Relaxed structures: Al5As4Sb

Films of Al5As4Sb with (100) faces were cut to different thicknesses. Each has the bulk's composition, and bare surfaces. Indices refer to the conventional cell of the ordered crystal (I-4m2). The in-plane lattice was held at the bulk's, and all atoms relaxed.

The (100) surface of Al5As4Sb (I-4m2), 4.1 Å film, relaxed in PBEsol (VASP):
20
Lattice="4.0908 0 0 0 28.825 0 0 0 15.0454" pbc="T T F"
Sb 0 22.2 5.894
As 0 10.318 6.04
As 0 27.307 6.261
As 0 4.764 6.604
As 0 15.945 6.633
Al 2.045 11.138 7.149
Al 2.045 28.331 7.13
Al 2.045 23.058 7.292
Al 2.045 17.006 7.419
Al 0 20.089 7.462
Al 0 2.593 7.627
Al 2.045 5.677 7.583
Al 0 8.646 7.754
Al 0 13.918 7.915
Al 0 25.551 7.896
As 2.045 1.533 8.412
As 2.045 19.176 8.441
As 2.045 12.895 8.784
As 2.045 24.73 9.005
Sb 2.045 7.788 9.151

The (100) surface of Al5As4Sb (I-4m2), 6.1 Å film, relaxed in PBEsol (VASP):
30
Lattice="4.0908 0 0 0 28.825 0 0 0 17.0907" pbc="T T F"
Sb 0 21.558 6.1
As 0 4.126 6.311
As 0 10.249 6.302
As 0 15.861 6.309
As 0 27.344 6.308
Al 2.045 5.342 6.897
Al 2.045 11.439 6.935
Al 2.045 17.049 6.943
Al 2.045 22.935 6.928
Al 2.045 28.534 6.937
As 2.045 1.571 8.545
Al 0 3.016 8.545
Sb 2.045 7.444 8.545
Al 0 9.15 8.545
As 2.045 13.298 8.545
Al 0 14.746 8.545
As 2.045 18.917 8.545
Al 0 20.373 8.545
As 2.045 24.783 8.545
Al 0 26.234 8.545
Al 2.045 17.049 10.148
Al 2.045 5.342 10.193
Al 2.045 11.439 10.155
Al 2.045 22.935 10.163
Al 2.045 28.534 10.153
As 0 4.126 10.78
As 0 10.249 10.789
As 0 15.861 10.782
As 0 27.344 10.783
Sb 0 21.558 10.991

The (100) surface of Al5As4Sb (I-4m2), 8.2 Å film, relaxed in PBEsol (VASP):
40
Lattice="4.0908 0 0 0 28.825 0 0 0 19.1361" pbc="T T F"
As 0 10.326 6.041
As 0 3.984 6.163
As 0 15.971 6.315
Sb 0 21.625 6.283
As 0 27.255 6.457
Al 2.045 5.176 6.792
Al 2.045 11.406 6.857
Al 2.045 17.046 7.137
Al 2.045 28.407 7.163
Al 2.045 22.87 7.322
Al 0 9.004 8.113
Sb 2.045 7.343 8.286
Al 0 2.917 8.378
Al 0 14.626 8.37
As 2.045 13.211 8.484
As 2.045 1.521 8.627
Al 0 20.266 8.586
Al 0 26.129 8.641
As 2.045 18.85 8.768
As 2.045 24.728 8.893
As 0 10.315 10.243
As 0 4.437 10.369
Al 2.045 11.717 10.495
As 0 15.933 10.509
Al 2.045 5.854 10.55
As 0 27.624 10.652
Al 2.045 0.213 10.766
Al 2.045 17.33 10.758
Sb 0 21.756 10.85
Al 2.045 23.417 11.023
Al 0 8.457 11.814
Al 0 2.633 11.999
Al 0 13.995 11.973
Al 0 19.589 12.345
Al 0 25.818 12.279
As 2.045 12.843 12.679
As 2.045 1.559 12.822
Sb 2.045 7.213 12.853
As 2.045 18.397 12.973
As 2.045 24.738 13.095
